Relaxed structures: GaAl2P3

In GaAl2P3, every P atom was replaced by N, As or Sb. Each began in the structure of GaAl2P3, and the atoms and the lattice relaxed within its symmetry.

GaAl2As3 (P3m1), relaxed in PBE (VASP):
{"group": "P3m1", "cell": {"a": 4.059, "c": 9.934}, "sites": [["Al", "1b", "1/3", "2/3", 0.0001], ["Al", "1c", "2/3", "1/3", 0.6671], ["As", "1a", 0, 0, 0.0823], ["As", "1b", "1/3", "2/3", 0.7499], ["As", "1c", "2/3", "1/3", 0.4174], ["Ga", "1a", 0, 0, 0.333]]}

GaAl2As3 (P3m1), held on the lattice of GaAl2P3, relaxed in PBE (VASP):
{"group": "P3m1", "cell": {"a": 3.894, "c": 9.534}, "sites": [["Al", "1b", "1/3", "2/3", 0.0002], ["Al", "1c", "2/3", "1/3", 0.667], ["As", "1a", 0, 0, 0.0826], ["As", "1b", "1/3", "2/3", 0.7499], ["As", "1c", "2/3", "1/3", 0.4172], ["Ga", "1a", 0, 0, 0.333]]}
